Relaxed structures: MgCdSSe

A uniaxial stress strained MgCdSSe along [11-20]. Positive strain is tensile. Indices refer to the conventional cell of the ordered crystal (P3m1). The atoms and the rest of the lattice relaxed, so that the only stress is the imposed one.

MgCdSSe (P3m1), +1.2% uniaxial strain along [11-20], relaxed in PBEsol (VASP):
{"group": "Cm", "cell": {"a": 7.186, "b": 4.223, "c": 6.716, "beta": 90.04}, "sites": [["Cd", "2a", 0.1671, 0.5, 0.9907], ["Mg", "2a", 0.4997, 0.5, 0.5078], ["S", "2a", 0.0029, 0, 0.872], ["Se", "2a", 0.1636, 0.5, 0.3835]]}

MgCdSSe (P3m1), +2.4% uniaxial strain along [11-20], relaxed in PBEsol (VASP):
{"group": "Cm", "cell": {"a": 7.143, "b": 4.273, "c": 6.694, "beta": 90.09}, "sites": [["Cd", "2a", 0.1675, 0.5, 0.99], ["Mg", "2a", 0.4994, 0.5, 0.5071], ["S", "2a", 0.0059, 0, 0.8727], ["Se", "2a", 0.1605, 0.5, 0.3842]]}

MgCdSSe (P3m1), +3.6% uniaxial strain along [11-20], relaxed in PBEsol (VASP):
{"group": "Cm", "cell": {"a": 7.099, "b": 4.323, "c": 6.672, "beta": 90.13}, "sites": [["Cd", "2a", 0.1682, 0.5, 0.9893], ["Mg", "2a", 0.499, 0.5, 0.5065], ["S", "2a", 0.009, 0, 0.8733], ["Se", "2a", 0.1572, 0.5, 0.3849]]}

MgCdSSe (P3m1), +3.6% uniaxial strain along [11-20], other dimensions held, relaxed in PBEsol (VASP):
{"group": "Cm", "cell": {"a": 7.227, "b": 4.323, "c": 6.737, "beta": 90.0}, "sites": [["Cd", "2a", 0.1673, 0.5, 0.9894], ["Mg", "2a", 0.4995, 0.5, 0.5069], ["S", "2a", 0.0054, 0, 0.8732], ["Se", "2a", 0.1611, 0.5, 0.3845]]}
